Computed properties of Cd3Zn3Se3TeS2 (Cm)

This crystal was built from CdZnSeTe (R3m; itself made from CdZnTe2 by substitution) by replacing 66.7% of the Te by S in an ordered pattern.

GPAW relaxed the cell in PBEsol, with GPAW's PBE PAW data sets, plane waves to 550 eV, Gaussian smearing of 0.02 eV. That geometry also served for the hybrid HSE06 (VASP). A copy was also relaxed with the machine-learned potential PET-OMat-S.

Computing times, on virtual CPUs of a shared server
Method | k-points | One run
PBEsol (GPAW) | 4×4×4 | 4.7 min on 2 CPUs
HSE06 (VASP) | 2×2×2 | not given
PET-OMat-S | n/a | under 1 s on 1 CPU
One run is the wall time to compute the 12-atom cell from scratch, at fixed geometry with those k-points, plus any analysis of its bands, orbitals and charges, which differs between methods.

Spin-orbit coupling is left out of the properties listed below, though the crystal holds Te. The formation energy's elemental references include the S8 molecule.

The crystal is monoclinic (Cm). Its primitive cell in POSCAR format:
Cd3Zn3Se3TeS2
1.0
-2.0439 1.18 6.7861
-0.0056 -7.112 0.004
6.1509 -3.5512 0.0079
Zn Se Cd S Te
3 3 3 2 1
Direct
0.5042 0.304 0.8615
0.5031 0.6667 0.1452
0.5042 0.0293 0.4989
0.1454 0.3222 0.7183
0.145 0.6667 0.0521
0.1454 0.0111 0.3738
0.0161 0.6667 0.669
0.98 0.998 0.9947
0.98 0.3353 0.3261
0.6074 0.9975 0.8701
0.6074 0.3358 0.201
0.6119 0.6667 0.5394

Property | Method and value
Band gap (eV) | PBEsol gives 0.78, HSE06 gives 1.93
Formation energy (eV/atom) | PBEsol gives −0.579, PET-OMat-S gives −0.615
Volume per atom (Å³) | PBEsol gives 24.76, PET-OMat-S gives 26.33
Bulk modulus (GPa) | PET-OMat-S gives 49
Harmonic-mean electron mass (m_e) | PBEsol gives 0.086
Harmonic-mean hole mass (m_e) | PBEsol gives 0.23

In PBEsol the gap is direct in this ordered cell.

At 0 K, PET-OMat-S finds no imaginary vibration at the zone centre.